Magnetic moments of Hf9Cr4Co (P63/mmc)

The starting structure is that of Hf9Mo4Co (P63/mmc), with Mo replaced by Cr.

Method
VASP relaxed the atoms and the lattice in PBE, with PBE PAW potentials (Cr_pv, Co, Hf_pv), a 520 eV cutoff, Gaussian smearing of 0.1 eV and 4×4×3 k-points along the computed cell's own vectors. The spins are collinear and spin–orbit coupling is left out, so no moment has an orbital part. An atom's moment is the part within a sphere round it, so the atoms' moments needn't add up to the cell's.

Computing times, on virtual CPUs of a shared Intel Xeon server
Method | k-points | Work | Runs | Total CPU time
PBE (VASP) | 4×4×3 | 1 cell of 28 atoms, relaxed | 5 | 9.3 h
A total includes any relaxation, mostly from another method's geometry, and further runs for band edges, spin states, other properties or references, whose cells and meshes can differ.

The PBE formation energy is against the pure elements, each relaxed by the same method, and has no fitted corrections. In a test on known compounds, such values lay typically 0.05 eV per atom from measured enthalpies, and over 0.18 in one case of ten. It doesn't show whether the crystal is stable against other compounds.

Results
Property | Method and value
Net spin moment of the 28-atom cell | PBE gives 0.38 μB
Formation energy | PBE gives −0.059 eV/atom
Volume | PBE gives 18.17 Å³ per atom

In PBE the state given has antiparallel spins that don't cancel, and no gap or one of under 0.1 eV. Its spins started with sizes of 3 μB on Cr and 2.5 μB on Co. The crystal was first relaxed from a start with parallel spins, and two other patterns of signs were then tried at that geometry. Both ended with much the same moments as the first. An order that wasn't tried may lie lower. The relaxation kept the symmetry of the atoms and their starting spins. Any distortions of under 0.02 Å were then averaged out.

Structure
The crystal is hexagonal, P63/mmc (No. 194), with a = 8.565 Å, c = 8.008 Å. These and the sites are of the conventional cell, and the computed one has 28 atoms.

Element | Site | Position | Spin moment in PBE (μB)
Cr | 2a | 0, 0, 0 | −0.12
Cr | 6h | 0.2096, 0.1048, 1/4 | 0.12
Co | 2c | 1/3, 2/3, 1/4 | 0.01
Hf | 12k | 0.1965, 0.3931, 0.0579 | −0.01
Hf | 6h | 0.5421, 0.0841, 1/4 | −0.01